Relaxed structures: RbNaTiO3

In RbNaTiO3, a fraction x of the Na atoms was replaced by Ag. Every composition used one cell of 12 atoms with 2 of these sites, and the atoms and the lattice relaxed.

RbNaTiO3 (C2/c), relaxed in PBEsol (VASP):
{"group": "C2/c", "cell": {"a": 5.864, "b": 11.007, "c": 5.518, "beta": 93.7}, "sites": [["Na", "4e", 0, 0.4239, 0.75], ["O", "4e", 0, 0.2118, 0.75], ["O", "8f", 0.2142, 0.0123, 0.498], ["Rb", "4e", 0, 0.2652, 0.25], ["Ti", "4e", 0, 0.0517, 0.75]]}

RbNaTiO3 (C2/c), relaxed in LDA+U (SIESTA):
{"group": "C2/c", "cell": {"a": 5.771, "b": 10.888, "c": 5.487, "beta": 95.77}, "sites": [["Na", "4e", 0, 0.4234, 0.75], ["O", "4e", 0, 0.2146, 0.75], ["O", "8f", 0.2169, 0.0197, 0.4983], ["Rb", "4e", 0, 0.2655, 0.25], ["Ti", "4e", 0, 0.0522, 0.75]]}

Rb2NaAgTi2O6 (C2), relaxed in LDA+U (SIESTA):
{"group": "C2", "cell": {"a": 5.799, "b": 10.987, "c": 5.502, "beta": 97.87}, "sites": [["Ag", "2b", 0, 0.4142, 0.5], ["Na", "2a", 0, 0.5771, 0], ["O", "2a", 0, 0.7867, 0], ["O", "2b", 0, 0.2135, 0.5], ["O", "4c", 0.2129, 0.9789, 0.7533], ["O", "4c", 0.2145, 0.0267, 0.2491], ["Rb", "2a", 0, 0.2634, 0], ["Rb", "2b", 0, 0.7335, 0.5], ["Ti", "2a", 0, 0.9477, 0], ["Ti", "2b", 0, 0.0526, 0.5]]}
